Relaxed structures: Li3N

In strained Li3N, one Li atom in 24 (2-fold site) was replaced by Mg, Mn or Pt. All runs used one cell of 32 atoms, in which the atoms and the lattice normal to the strained plane relaxed.

Li3N (P6/mmm), under +1% of biaxial strain in the (0001) plane, relaxed in PBEsol (VASP):
{"group": "P6/mmm", "cell": {"a": 3.645, "c": 3.845}, "sites": [["Li", "1b", 0, 0, 0.5], ["Li", "2c", "1/3", "2/3", 0], ["N", "1a", 0, 0, 0]]}

Mg substituting for Li (2-fold site) in Li3N (P6/mmm), under +1% of biaxial strain in the (0001) plane, 1 in 24, relaxed in PBEsol (VASP):
{"group": "P6/mmm", "cell": {"a": 7.29, "c": 7.779}, "sites": [["Li", "1b", 0, 0, 0.5], ["Li", "3f", 0, 0.5, 0], ["Li", "3g", 0, 0.5, 0.5], ["Li", "4h", "1/3", "2/3", 0.2429], ["Li", "12o", 0.169, 0.3379, 0.2573], ["Mg", "1a", 0, 0, 0], ["N", "2e", 0, 0, 0.2544], ["N", "6i", 0, 0.5, 0.251]]}

Mn substituting for Li (2-fold site) in Li3N (P6/mmm), under +1% of biaxial strain in the (0001) plane, 1 in 24, spin-polarized, relaxed in PBEsol (VASP):
{"group": "P6/mmm", "cell": {"a": 7.29, "c": 7.681}, "sites": [["Li", "1b", 0, 0, 0.5], ["Li", "3f", 0, 0.5, 0], ["Li", "3g", 0, 0.5, 0.5], ["Li", "4h", "1/3", "2/3", 0.2609], ["Li", "12o", 0.1688, 0.3376, 0.2419], ["Mn", "1a", 0, 0, 0], ["N", "2e", 0, 0, 0.2447], ["N", "6i", 0, 0.5, 0.2518]]}

Pt substituting for Li (2-fold site) in Li3N (P6/mmm), under +1% of biaxial strain in the (0001) plane, 1 in 24, spin-polarized, relaxed in PBEsol (VASP):
{"group": "P6/mmm", "cell": {"a": 7.29, "c": 7.697}, "sites": [["Li", "1b", 0, 0, 0.5], ["Li", "3f", 0, 0.5, 0], ["Li", "3g", 0, 0.5, 0.5], ["Li", "4h", "1/3", "2/3", 0.263], ["Li", "12o", 0.1687, 0.3374, 0.2378], ["N", "2e", 0, 0, 0.2565], ["N", "6i", 0, 0.5, 0.2505], ["Pt", "1a", 0, 0, 0]]}
